Computed properties of TlNbF8 (Amm2)

TlNbF8 was derived from InNbF8 (Amm2; itself made from GeF4 by substitution) by replacing In by Sc, then replacing Sc by Tl.

How was it computed?
We optimised the atoms and lattice with plane-wave PBEsol in VASP, keeping the symmetry. We then ran G0W0@HSE06 (VASP) on the result. For comparison we relaxed it with the machine-learned potential SevenNet-0.

Computing times, on virtual CPUs of a shared AMD EPYC server
Method | k-points | One run
PBEsol (VASP) | 4×6×6 | 2.7 min on 1 CPU
rSCAN (VASP) | 4×6×6 | 7.5 min on 1 CPU
HSE06 (VASP) | 2×3×3 | 8 min on 2 CPUs
DD-r2SCANH (VASP) | 2×3×3 | 4.3 min on 6 CPUs
G0W0@HSE06 (VASP) | 2×2×2 | 6.3 min on 16 CPUs
QSGW (VASP) | 2×2×2 | 37 min on 8 CPUs
G0W0+BSE (VASP) | 3×5×5 | 4.4 min on 16 CPUs
SevenNet-0 | n/a | under 1 s on 1 CPU
One run is the wall time to compute the 10-atom cell from scratch, at fixed geometry with those k-points, plus any analysis of its bands, orbitals and charges, which differs between methods. One run of DD-r2SCANH (VASP) leaves out the run for its permittivity. The time of a method with +BSE in its name includes its semilocal bands and screening, but not the run whose gap it borrows.

The G0W0@HSE06 gap is rough, as its basis and k-mesh aren't fully converged. Spin-orbit coupling is left out of the properties listed below, though the crystal holds Tl.

What does the calculation predict?
Band gap (eV): PBEsol gives 1.67, G0W0@HSE06 gives 4.67
Formation energy (eV/atom): PBEsol gives −2.536, SevenNet-0 gives −2.450
Volume per atom (Å³): PBEsol gives 13.74, SevenNet-0 gives 14.72
Bulk modulus (GPa): SevenNet-0 gives 32
Harmonic-mean electron mass (m_e): PBEsol gives 0.477
Mean electronic permittivity: PBEsol gives 3.04

In PBEsol the gap is indirect; the valence edge is mainly F p; the conduction edge is mainly Tl s. QSGW tends to overestimate gaps. The self-consistent QSGW in the program VASP gives a band gap of 5.84 eV. Excitons were added by the Bethe-Salpeter equation (G0W0+BSE, in VASP), on r2SCAN bands moved rigidly to the gap of G0W0@HSE06. In tests, such excitons' binding energies lay 10 to 90% above those of published calculations. The ions are held still. In a polar crystal their screening weakens the real binding, at times severalfold if it is well under 1 eV. The equation's k-mesh and limited bands can put its refractive index 5% off, or 10% near the absorption edge. Too narrow a borrowed gap puts the excitons too low by as much, and an index too high. In G0W0+BSE, the lowest direct exciton's binding energy is 1.12 eV, the lowest bright exciton's energy is 4.17 eV and the mean refractive index at 589 nm is 1.69. The binding energy counts from the smallest direct gap, and that exciton is bright.

What is known of its stability?
At 0 K, PBEsol finds a vibration that is very soft or unstable.

Where are the atoms?
The crystal is orthorhombic (Amm2). Its primitive cell in extended XYZ format, in Å:
10
Lattice="7.1429 0 0 0 3.2571 2.9524 0 -3.2571 2.9524" pbc="T T T"
F 0 -1.682 3.687
F 2.182 0 4.971
F 0 1.682 3.687
F 2.05 0 2.401
F 3.571 1.813 3.851
F 5.093 0 2.401
F 3.571 -1.813 3.851
F 4.961 0 4.971
Nb 3.571 0 3.442
Tl 0 0 5.121